Orthorhombic Hf2CoPd3Si4 from first principles

Hf2CoPd3Si4 was derived from Hf2CoNi3Si4 (C222; itself made from HfNi2Si2 by substitution) by replacing Ni by Pd.

The geometry is from PBE (VASP, 450 eV cutoff) under symmetry constraints. Values from the machine-learned potential MACE-MPA-0 follow a separate relaxation.

Computing times, on virtual CPUs of a shared server
Method | k-points | One run
PBE (VASP) | 7×7×6 | 2.9 min on 4 CPUs
MACE-MPA-0 | n/a | 1 s on 1 CPU
One run is the wall time to compute the 10-atom cell from scratch, at fixed geometry with those k-points, plus any analysis of its bands, orbitals and charges, which differs between methods.

The density of states is a broadened average over interpolated bands, and can be 20% or more from the value at the Fermi level itself. Bulk Hf2CoPd3Si4 was computed with parallel spins. At its relaxed geometry under PBE, one antiparallel start ends about 30 meV per magnetic atom higher, and no other order was tried.

The crystal is orthorhombic (C222). Its primitive cell in JSON:
{"lattice_angstrom": [[0.0, -5.0543, 2.7484], [0.0, 5.0543, 2.7484], [-5.4934, 0.0, 0.0]], "species": ["Si", "Si", "Si", "Si", "Co", "Pd", "Pd", "Pd", "Hf", "Hf"], "fractional": [[0.3753, 0.1001, 0.7383], [0.6247, 0.8999, 0.7383], [0.8999, 0.6247, 0.2617], [0.1001, 0.3753, 0.2617], [0.0, 0.0, 0.5], [0.5, 0.5, 0.5], [0.0, 0.0, 0.0], [0.5, 0.5, 0.0], [0.0, 0.5, 0.7473], [0.5, 0.0, 0.2527]]}

Property | PBE | MACE-MPA-0
Formation energy (eV/atom) | −0.686 | −0.724
Spin moment per atom (μB) | 0.08 | n/a
Volume per atom (Å³) | 15.26 | 15.05
Bulk modulus (GPa) | n/a | 182
Density of states at E_F (states/eV per atom) | 0.48 | n/a

It has no band gap in PBE, and the states at the Fermi level are mainly Pd d, Co d and Hf d.

At 0 K, MACE-MPA-0 finds no imaginary vibration in a supercell of 80 atoms.